Computed properties of Zr2Cu2SiGeP2 (P21/m)

This crystal was built from ZrCuSiP (P4/nmm) by making a 2 + 2 superlattice of Si and Ge (100) planes.

How was it computed?
Structure relaxed by r2SCAN in the program VASP. Relaxed separately: PBEsol (Quantum ESPRESSO) and the machine-learned potential PET-OMAD-S.

Computing times, on virtual CPUs of a shared Intel Xeon server
Method | k-points | One run
r2SCAN (VASP) | 9×5×4 | not given
r2SCAN (GPAW) | 9×5×4 | 5.8 min on 8 CPUs
PBEsol (Quantum ESPRESSO) | 9×5×4 | not given
MS0 (VASP) | 9×5×4 | not given
PET-OMAD-S | n/a | under 1 s on 1 CPU
One run is the wall time to compute the 16-atom cell from scratch, at fixed geometry with those k-points, plus any analysis of its bands, orbitals and charges, which differs between methods.

The formation energy's elemental references include orthorhombic P. The density of states is a broadened average over interpolated bands, and can be 20% or more from the value at the Fermi level itself. The k-mesh alone can make changes of about 3% in the density of states, so its trend here is hardly resolved.

Where are the atoms?
data_Zr2Cu2SiGeP2
_symmetry_space_group_name_H-M 'P21/m'
_symmetry_Int_Tables_number 11
_cell_length_a 7.207
_cell_length_b 3.606
_cell_length_c 9.512
_cell_angle_alpha 90
_cell_angle_beta 90
_cell_angle_gamma 90
loop_
_atom_site_label
_atom_site_fract_x
_atom_site_fract_y
_atom_site_fract_z
Ge1 0.3689 0.25 0.4994
Si1 0.1186 0.75 0.5001
P1 0.6247 0.25 0.169
P2 0.1254 0.25 0.1673
Cu1 0.6246 0.75 0.001
Cu2 0.8747 0.25 0.0012
Zr1 0.3735 0.75 0.2685
Zr2 0.1232 0.25 0.7302

What is known of its stability?
At 0 K, PET-OMAD-S finds no imaginary vibration in a supercell of 32 atoms.

What does the calculation predict?
Formation energy (eV/atom): r2SCAN gives −0.773, PBEsol gives −0.801, PET-OMAD-S gives −0.805
Volume per atom (Å³): r2SCAN gives 15.45, PBEsol gives 15.02, PET-OMAD-S gives 15.04
Bulk modulus (GPa): PET-OMAD-S gives 134
Density of states within 0.4 eV of E_F (states/eV per atom): r2SCAN gives 0.17, PBEsol gives 0.20

It has no band gap in r2SCAN.